Hg6PBi (P-6m2)

This crystal was derived from Na6AsBi (P-6m2; itself made from Na3Bi by substitution) by replacing As by P, then replacing Na by Li, then replacing Li by Hg.

Structure relaxed by PBE in the program VASP. Relaxed separately: the machine-learned potential PET-MAD-S 1.6.

Computing times, on virtual CPUs of a shared server
Method | k-points | One run
PBE (VASP) | 8×8×4 | not given
MS2 (GPAW) | 8×8×4 | 3.1 min on 6 CPUs
PET-MAD-S 1.6 | n/a | under 1 s on 1 CPU
One run is the wall time to compute the 8-atom cell from scratch, at fixed geometry with those k-points, plus any analysis of its bands, orbitals and charges, which differs between methods.

A machine-learned potential finds that this structure, once disturbed, distorts and gains at least 127 meV per atom. The density of states is a broadened average over interpolated bands, and can be 20% or more from the value at the Fermi level itself. The formation energy's elemental references include orthorhombic P.

The crystal is hexagonal (P-6m2). Its primitive cell in extended XYZ format, in Å:
8
Lattice="-2.6239 4.5448 0 -2.6239 -4.5448 0 0 0 9.215" pbc="T T T"
Hg -2.624 -1.515 6.399
Hg -2.624 1.515 1.495
Hg 0 0 0
Hg 0 0 4.608
Hg -2.624 -1.515 2.816
Hg -2.624 1.515 7.72
P -2.624 -1.515 0
Bi -2.624 1.515 4.608

At 0 K, PET-MAD-S 1.6 finds it unstable, with imaginary vibration at the zone centre (down to 33i cm⁻¹). In PBE it is unstable against its elements.

Property | PBE | PET-MAD-S 1.6
Formation energy (eV/atom) | 0.241 | 0.280
Volume per atom (Å³) | 27.47 | 26.67
Density of states at E_F (states/eV per atom) | 0.44 | n/a

It has no band gap in PBE. With 11×11×5 k-points in place of 8×8×4, PBE gives a density of states at E_F of 0.48 states/eV per atom. Local-orbital AM05 in the program SIESTA disagrees on the volume per atom, giving 24.04 Å³.